Relaxed structures: Bi2Te3

Biaxial strain was applied to a sheet of Bi2Te3 in its plane. Positive strain is tensile. Only the atoms relaxed in the strained cells.

A sheet of Bi2Te3, relaxed in PBE (VASP):
5
Lattice="4.4282 0 0 -2.2141 3.8349 0 0 0 20.5062" pbc="T T F"
Te 2.214 1.278 6.467
Bi 0 2.557 8.189
Te 0 0 10.253
Bi 2.214 1.278 12.317
Te 0 2.557 14.04

A sheet of Bi2Te3, -1% biaxial strain in its plane, relaxed in PBE (VASP):
5
Lattice="4.3844 0 0 -2.1922 3.797 0 0 0 20.5062" pbc="T T F"
Te 2.192 1.266 6.428
Bi 0 2.531 8.172
Te 0 0 10.253
Bi 2.192 1.266 12.334
Te 0 2.531 14.078

A sheet of Bi2Te3, +1% biaxial strain in its plane, relaxed in PBE (VASP):
5
Lattice="4.473 0 0 -2.2365 3.8737 0 0 0 20.5062" pbc="T T F"
Te 2.237 1.291 6.507
Bi 0 2.582 8.208
Te 0 0 10.253
Bi 2.237 1.291 12.298
Te 0 2.582 13.999

A sheet of Bi2Te3, +2% biaxial strain in its plane, relaxed in PBE (VASP):
5
Lattice="4.5173 0 0 -2.2586 3.9121 0 0 0 20.5062" pbc="T T F"
Te 2.259 1.304 6.546
Bi 0 2.608 8.226
Te 0 0 10.253
Bi 2.259 1.304 12.28
Te 0 2.608 13.96
